Relaxed structures: ZnO

Shear strain was applied to ZnO between [11-20] and [0001]. The strain is the decrease of the right angle between them, in hundredths of a radian. Only the atoms relaxed in the strained cells.

ZnO (P63mc), +1.5% shear strain between [11-20] and [0001], relaxed in LDA (VASP):
{"group": "Cc", "cell": {"a": 3.198, "b": 5.538, "c": 5.167, "beta": 90.86}, "sites": [["O", "4a", 0.0015, 0.3334, 0.6206], ["Zn", "4a", 0.4985, 0.1667, 0.4991]]}

ZnO (P63mc), +3% shear strain between [11-20] and [0001], relaxed in LDA (VASP):
{"group": "Cc", "cell": {"a": 3.198, "b": 5.538, "c": 5.168, "beta": 91.72}, "sites": [["O", "4a", 0.0029, 0.3334, 0.6206], ["Zn", "4a", 0.4971, 0.1668, 0.4991]]}

ZnO (P63mc), +4.5% shear strain between [11-20] and [0001], relaxed in LDA (VASP):
{"group": "Cc", "cell": {"a": 3.198, "b": 5.538, "c": 5.168, "beta": 92.58}, "sites": [["O", "4a", 0.0044, 0.3336, 0.6207], ["Zn", "4a", 0.4956, 0.1669, 0.499]]}
